Relaxed structures: W2MoSi6

A uniaxial stress strained W2MoSi6 along [001]. Positive strain is tensile. Indices refer to the conventional cell of the ordered crystal (C2/m). On the tetragonal axes of the simpler crystal in which Mo and W aren't told apart, [001] is of the type <100>. The atoms and the rest of the lattice relaxed, so that the only stress is the imposed one.

W2MoSi6 (C2/m), relaxed in PBE (VASP):
{"group": "C2/m", "cell": {"a": 8.502, "b": 3.228, "c": 9.677, "beta": 112.3}, "sites": [["Mo", "2a", 0, 0, 0], ["Si", "4i", 0.1649, 0.5, 0.8886], ["Si", "4i", 0.1651, 0.5, 0.2209], ["Si", "4i", 0.1653, 0.5, 0.5555], ["W", "4i", 0, 0, 0.6669]]}

W2MoSi6 (C2/m), -1.2% uniaxial strain along [001], relaxed in PBE (VASP):
{"group": "C2/m", "cell": {"a": 8.5, "b": 3.237, "c": 9.561, "beta": 112.02}, "sites": [["Mo", "2a", 0, 0, 0], ["Si", "4i", 0.1651, 0.5, 0.8887], ["Si", "4i", 0.1653, 0.5, 0.2209], ["Si", "4i", 0.1655, 0.5, 0.5556], ["W", "4i", 0, 0, 0.6669]]}

W2MoSi6 (C2/m), +1.2% uniaxial strain along [001], relaxed in PBE (VASP):
{"group": "C2/m", "cell": {"a": 8.505, "b": 3.218, "c": 9.793, "beta": 112.57}, "sites": [["Mo", "2a", 0, 0, 0], ["Si", "4i", 0.1648, 0.5, 0.8885], ["Si", "4i", 0.1649, 0.5, 0.2209], ["Si", "4i", 0.1651, 0.5, 0.5554], ["W", "4i", 0, 0, 0.3331]]}

W2MoSi6 (C2/m), +2.4% uniaxial strain along [001], relaxed in PBE (VASP):
{"group": "C2/m", "cell": {"a": 8.509, "b": 3.209, "c": 9.91, "beta": 112.84}, "sites": [["Mo", "2a", 0, 0, 0], ["Si", "4i", 0.1648, 0.5, 0.8885], ["Si", "4i", 0.1648, 0.5, 0.2209], ["Si", "4i", 0.165, 0.5, 0.5554], ["W", "4i", 0, 0, 0.3331]]}

W2MoSi6 (C2/m), +2.4% uniaxial strain along [001], other dimensions held, relaxed in PBE (VASP):
{"group": "C2/m", "cell": {"a": 8.532, "b": 3.228, "c": 9.91, "beta": 112.78}, "sites": [["Mo", "2a", 0, 0, 0], ["Si", "4i", 0.1646, 0.5, 0.8884], ["Si", "4i", 0.1647, 0.5, 0.2209], ["Si", "4i", 0.1648, 0.5, 0.5554], ["W", "4i", 0, 0, 0.3331]]}
